Crystal record: BaCaH4 (Pmn21)

The starting structure is that of CaH2 (Pnma), with half of the Ca replaced by Ba in one ordered arrangement.

Structure relaxed by PBE in the program VASP. Also run on that structure: the hybrid HSE06@PBE (GPAW) and GLLB-SC (GPAW). Relaxed separately: the machine-learned potential SevenNet-l3i5.

Computing times, on virtual CPUs of a shared server
Method | k-points | One run
PBE (VASP) | 6×4×3 | not given
GLLB-SC (GPAW) | 6×4×3 | 2.9 min on 2 CPUs
HSE06@PBE (GPAW) | 4×2×2 | 76 s on 2 CPUs
SevenNet-l3i5 | n/a | 1 s on 1 CPU
One run is the wall time to compute the 12-atom cell from scratch, at fixed geometry with those k-points, plus any analysis of its bands, orbitals and charges, which differs between methods.

The HSE06@PBE k-mesh misses a band edge, which was reached by a step of 0.19 eV along the PBE bands.

The crystal is orthorhombic (Pmn21). Its primitive cell in fractional coordinates:
a, b, c = 3.94, 6.443, 7.294 Å; α, β, γ = 90°, 90°, 90°
H 0.5 0.2792 0.8379
H 0 0.2436 0.1792
H 0.5 0.7564 0.6792
H 0 0.7208 0.3379
H 0 0.1514 0.5742
H 0.5 0.4274 0.4225
H 0 0.5726 0.9225
H 0.5 0.8486 0.0742
Ca 0 0.4981 0.598
Ca 0.5 0.5019 0.098
Ba 0.5 0.015 0.3883
Ba 0 0.985 0.8883

Property | Method and value
Band gap (eV) | PBE gives 2.50, HSE06@PBE gives 3.48, GLLB-SC gives 5.17
Formation energy (eV/atom) | PBE gives −0.473, SevenNet-l3i5 gives −0.483
Volume per atom (Å³) | PBE gives 15.43, SevenNet-l3i5 gives 15.12
Bulk modulus (GPa) | SevenNet-l3i5 gives 31
Harmonic-mean hole mass (m_e) | PBE gives 1.42

In PBE the gap is indirect; the valence edge is mainly H s.

At 0 K, SevenNet-l3i5 finds no imaginary vibration in a supercell of 48 atoms.